Relaxed structures: Mg2ZrTiN4

In Mg2ZrTiN4, a fraction x of the Mg atoms was replaced by Zn. Every composition used one cell of 8 atoms with 2 of these sites, and the atoms and the lattice relaxed.

Mg2ZrTiN4 (P2/m), relaxed in HSE06 (our DFT code):
{"group": "P2/m", "cell": {"a": 5.355, "b": 3.11, "c": 5.374, "beta": 109.5}, "sites": [["Mg", "1a", 0, 0, 0], ["Mg", "1f", 0, 0.5, 0.5], ["N", "2m", 0.2654, 0, 0.7444], ["N", "2n", 0.2693, 0.5, 0.2662], ["Ti", "1g", 0.5, 0, 0.5], ["Zr", "1e", 0.5, 0.5, 0]]}

Mg2ZrTiN4 (P2/m), relaxed in LDA (SIESTA):
{"group": "P2/m", "cell": {"a": 5.324, "b": 3.093, "c": 5.345, "beta": 109.53}, "sites": [["Mg", "1a", 0, 0, 0], ["Mg", "1f", 0, 0.5, 0.5], ["N", "2m", 0.2639, 0, 0.7441], ["N", "2n", 0.2688, 0.5, 0.2661], ["Ti", "1g", 0.5, 0, 0.5], ["Zr", "1e", 0.5, 0.5, 0]]}

MgZnZrTiN4 (P2/m), unstable to distortion according to a learned potential, relaxed in PBEsol (our DFT code):
{"group": "P2/m", "cell": {"a": 5.284, "b": 3.115, "c": 5.389, "beta": 109.39}, "sites": [["Mg", "1f", 0, 0.5, 0.5], ["N", "2m", 0.2647, 0, 0.7433], ["N", "2n", 0.2696, 0.5, 0.2693], ["Ti", "1g", 0.5, 0, 0.5], ["Zn", "1a", 0, 0, 0], ["Zr", "1e", 0.5, 0.5, 0]]}

MgZnZrTiN4 (P2/m), unstable to distortion according to a learned potential, relaxed in r2SCAN (our DFT code):
{"group": "P2/m", "cell": {"a": 5.314, "b": 3.128, "c": 5.41, "beta": 109.36}, "sites": [["Mg", "1f", 0, 0.5, 0.5], ["N", "2m", 0.2646, 0, 0.7434], ["N", "2n", 0.2692, 0.5, 0.269], ["Ti", "1g", 0.5, 0, 0.5], ["Zn", "1a", 0, 0, 0], ["Zr", "1e", 0.5, 0.5, 0]]}

MgZnZrTiN4 (P2/m), unstable to distortion according to a learned potential, relaxed in LDA (SIESTA):
{"group": "P2/m", "cell": {"a": 5.254, "b": 3.096, "c": 5.358, "beta": 109.48}, "sites": [["Mg", "1f", 0, 0.5, 0.5], ["N", "2m", 0.2641, 0, 0.7428], ["N", "2n", 0.2688, 0.5, 0.2686], ["Ti", "1g", 0.5, 0, 0.5], ["Zn", "1a", 0, 0, 0], ["Zr", "1e", 0.5, 0.5, 0]]}

Zn2ZrTiN4 (P2/m), unstable to distortion according to a learned potential, relaxed in PBEsol (our DFT code):
{"group": "P2/m", "cell": {"a": 5.275, "b": 3.122, "c": 5.421, "beta": 111.02}, "sites": [["N", "2m", 0.2654, 0, 0.7398], ["N", "2n", 0.2685, 0.5, 0.2631], ["Ti", "1g", 0.5, 0, 0.5], ["Zn", "1a", 0, 0, 0], ["Zn", "1f", 0, 0.5, 0.5], ["Zr", "1e", 0.5, 0.5, 0]]}

Zn2ZrTiN4 (P2/m), unstable to distortion according to a learned potential, relaxed in r2SCAN (our DFT code):
{"group": "P2/m", "cell": {"a": 5.311, "b": 3.135, "c": 5.439, "beta": 110.7}, "sites": [["N", "2m", 0.2659, 0, 0.7411], ["N", "2n", 0.2685, 0.5, 0.2637], ["Ti", "1g", 0.5, 0, 0.5], ["Zn", "1a", 0, 0, 0], ["Zn", "1f", 0, 0.5, 0.5], ["Zr", "1e", 0.5, 0.5, 0]]}
